HfZr2MoN4 (P2/m)

HfZr2MoN4 was modelled from HfZr2TaN4 (P2/m) by replacing Ta by Mo.

Method
The DFT code relaxed the cell in r2SCAN, with the DFT code's soft PAW datasets, plane waves to 500 eV, Gaussian smearing of 0.1 eV. A copy was also relaxed with the hybrid HSE06, PBEsol and the machine-learned potential PET-OMat-S.

Computing times, on virtual CPUs of a shared AMD EPYC server
Method | k-points | One run
r2SCAN | 7×11×7 | 91 s on 1 CPU
PBEsol | 7×11×7 | 60 s on 1 CPU
r2SCAN (second run) | 7×11×7 | 59 s on 1 CPU
HSE06 | 6×9×6 | 69 s on 4 CPUs
PET-OMat-S | n/a | under 1 s on 1 CPU
PBEsol+DMFT (w2dynamics) | 10×6×6 | not given
One run is the wall time to compute the 8-atom cell from scratch, at fixed geometry with those k-points, plus any analysis of its bands, orbitals and charges, which differs between methods. DMFT's k-points and times are for primitive cells, which can have fewer atoms, and one run covers its bands and all the iterations of its loop.

A machine-learned potential finds that this structure, once disturbed, distorts and gains at least 7 meV per atom. HSE06 tends to make a metal's bands too wide and its moments too large, so a GGA is often nearer to measurement. The density of states is a broadened average over interpolated bands, and can be 20% or more from the value at the Fermi level itself.

Structure
The crystal is monoclinic (P2/m). Its primitive cell in fractional coordinates:
a, b, c = 5.527, 3.201, 5.504 Å; α, β, γ = 90°, 109.8°, 90°
N 0.2428 0 0.749
N 0.7572 0 0.251
N 0.239 0.5 0.248
N 0.761 0.5 0.752
Zr 0 0.5 0.5
Zr 0.5 0 0.5
Hf 0 0 0
Mo 0.5 0.5 0

Stability
At 0 K, PET-OMat-S finds it unstable, with imaginary vibration at the zone centre (down to 109i cm⁻¹).

Properties
Property | r2SCAN | HSE06 | PBEsol | PET-OMat-S
Formation energy (eV/atom) | −1.528 | −1.433 | −1.529 | −1.424
Volume per atom (Å³) | 11.45 | 11.31 | 11.19 | 11.50
Bulk modulus (GPa) | n/a | n/a | n/a | 257
Density of states at E_F (states/eV per atom) | 0.27 | 0.16 | 0.32 | n/a

It has no band gap in r2SCAN, and the states at the Fermi level are mainly Mo d and Zr d. It has none in HSE06 either. Dynamical mean-field theory (PBEsol+DMFT in w2dynamics; U = 3.7 eV and J = 0.53 eV on Mo d; a static U of 6 eV on N p) describes the paramagnet at 600 K. Such results depend on U and J, and some true Mott insulators stay metals. The paramagnet is a Fermi liquid. It has a mass enhancement of 1.1 and no large unscreened d moment.